Relaxed structures: GeSi5

One point defect at a time was put into GeSi5: Ge-on-Si antisite (site 1 of 5); Cu interstitial. The perfect cell has 48 atoms. Its lattice was held, and the atoms relaxed.

A neutral Ge-on-Si antisite (site 1 of 5) in GeSi5 (P-3m1), 48-atom cell, relaxed in PBE (GPAW):
{"group": "P3m1", "cell": {"a": 7.808, "c": 19.1}, "sites": [["Ge", "1a", 0, 0, 0.3527], ["Ge", "1a", 0, 0, 0.9797], ["Ge", "1b", "1/3", "2/3", 0.6467], ["Ge", "3d", 0.0002, 0.5001, 0.3528], ["Ge", "3d", 0.3333, 0.1667, 0.6473], ["Si", "1a", 0, 0, 0.4799], ["Si", "1a", 0, 0, 0.8531], ["Si", "1b", "1/3", "2/3", 0.0205], ["Si", "1b", "1/3", "2/3", 0.1446], ["Si", "1b", "1/3", "2/3", 0.5197], ["Si", "1c", "2/3", "1/3", 0.1861], ["Si", "1c", "2/3", "1/3", 0.3095], ["Si", "1c", "2/3", "1/3", 0.691], ["Si", "1c", "2/3", "1/3", 0.8148], ["Si", "3d", 0, 0.5, 0.4799], ["Si", "3d", 0.1667, 0.3333, 0.3089], ["Si", "3d", 0.1667, 0.3334, 0.1852], ["Si", "3d", 0.167, 0.334, 0.6907], ["Si", "3d", 0.1671, 0.3342, 0.8144], ["Si", "3d", 0.3334, 0.1667, 0.52], ["Si", "3d", 0.3342, 0.1671, 0.145], ["Si", "3d", 0.3381, 0.169, 0.0212], ["Si", "3d", 0.5, 0.0001, 0.9797], ["Si", "3d", 0.5001, 0.0002, 0.8555]]}

A neutral Cu interstitial in GeSi5 (P-3m1), 48-atom cell, spin-polarized, relaxed in PBE (GPAW):
{"group": "P3m1", "cell": {"a": 7.808, "c": 19.1}, "sites": [["Cu", "1b", "1/3", "2/3", 0.4386], ["Ge", "1a", 0, 0, 0.6499], ["Ge", "1c", "2/3", "1/3", 0.3529], ["Ge", "3d", 0.0001, 0.5001, 0.6475], ["Ge", "3d", 0.1645, 0.329, 0.3521], ["Si", "1a", 0, 0, 0.0199], ["Si", "1a", 0, 0, 0.1441], ["Si", "1a", 0, 0, 0.5233], ["Si", "1b", "1/3", "2/3", 0.1835], ["Si", "1b", "1/3", "2/3", 0.3077], ["Si", "1b", "1/3", "2/3", 0.6911], ["Si", "1b", "1/3", "2/3", 0.8148], ["Si", "1c", "2/3", "1/3", 0.48], ["Si", "1c", "2/3", "1/3", 0.8557], ["Si", "1c", "2/3", "1/3", 0.9796], ["Si", "3d", 0.0002, 0.5001, 0.0198], ["Si", "3d", 0.1638, 0.3277, 0.4811], ["Si", "3d", 0.1667, 0.3333, 0.9793], ["Si", "3d", 0.1667, 0.3334, 0.8553], ["Si", "3d", 0.3335, 0.1667, 0.1844], ["Si", "3d", 0.3337, 0.1668, 0.815], ["Si", "3d", 0.3343, 0.1672, 0.6914], ["Si", "3d", 0.3351, 0.1675, 0.308], ["Si", "3d", 0.5003, 0.0005, 0.1438], ["Si", "3d", 0.5007, 0.0013, 0.5202]]}
